Crystal record: BaSr2Ca3Mg6 (C2/m)

BaSr2Ca3Mg6 was derived from BaMg (Pmma) by replacing 50% of the Ba by Sr in an ordered pattern, then replacing Sr by Ca, then replacing 66.7% of the Ba by Sr in an ordered pattern.

Our DFT code relaxed the cell in PBEsol, with our DFT code's soft PAW datasets, plane waves to 420 eV, Gaussian smearing of 0.1 eV. A copy was also relaxed with the hybrid HSE06 (our DFT code), the hybrid HISS+SOC (our DFT code) and the machine-learned potential SevenNet-0.

Computing times, on virtual CPUs of a shared AMD EPYC server
Method | k-points | One run
PBEsol (our DFT code) | 5×5×4 | 50 s on 1 CPU
r2SCAN (our DFT code) | 5×5×4 | 63 s on 1 CPU
TM (VASP) | 5×5×4 | not given
HSE06 (our DFT code) | 5×5×4 | 48 s on 8 CPUs
HISS+SOC (our DFT code) | 5×5×4 | 4.6 min on 16 CPUs
SevenNet-0 | n/a | under 1 s on 1 CPU
One run is the wall time to compute the 12-atom cell from scratch, at fixed geometry with those k-points, plus any analysis of its bands, orbitals and charges, which differs between methods.

HSE06 tends to make a metal's bands too wide and its moments too large, so a GGA is often nearer to measurement. HISS+SOC tends to make a metal's bands too wide and its moments too large, so a GGA is often nearer to measurement. HISS is a doubly range-separated hybrid on PBE, with exact exchange only at middle range. The density of states is a broadened average over interpolated bands, and can be 20% or more from the value at the Fermi level itself.

The crystal is monoclinic (C2/m). Its primitive cell in extended XYZ format, in Å:
12
Lattice="0.0526 -4.0798 5.7215 0.0526 4.0798 5.7215 -8.5949 0 -2.9399" pbc="T T T"
Mg -7.142 2.06 4.226
Mg -1.348 -2.06 4.277
Mg -4.271 2.04 1.391
Mg -7.142 -2.06 4.226
Mg -1.348 2.06 4.277
Mg -4.271 -2.04 1.391
Ca -7.132 0 1.358
Ca -1.358 0 7.145
Ca -4.297 0 -1.47
Sr -1.443 0 1.415
Sr -7.047 0 7.088
Ba -4.245 0 4.252

Property | PBEsol | HSE06 | HISS+SOC | SevenNet-0
Formation energy (eV/atom) | −0.056 | −0.038 | n/a | −0.046
Volume per atom (Å³) | 33.33 | 35.30 | 35.65 | 34.81
Bulk modulus (GPa) | 22 | n/a | n/a | 20
Density of states within 0.4 eV of E_F (states/eV per atom) | 0.87 | 0.74 | 0.73 | n/a
Shear modulus (GPa) | 13 | n/a | n/a | 9
Debye temperature from elasticity (K) | 235 | n/a | n/a | 200

It has no band gap in PBEsol. It has none in HSE06 or HISS+SOC either.

At 0 K, PBEsol finds no imaginary vibration at the zone centre.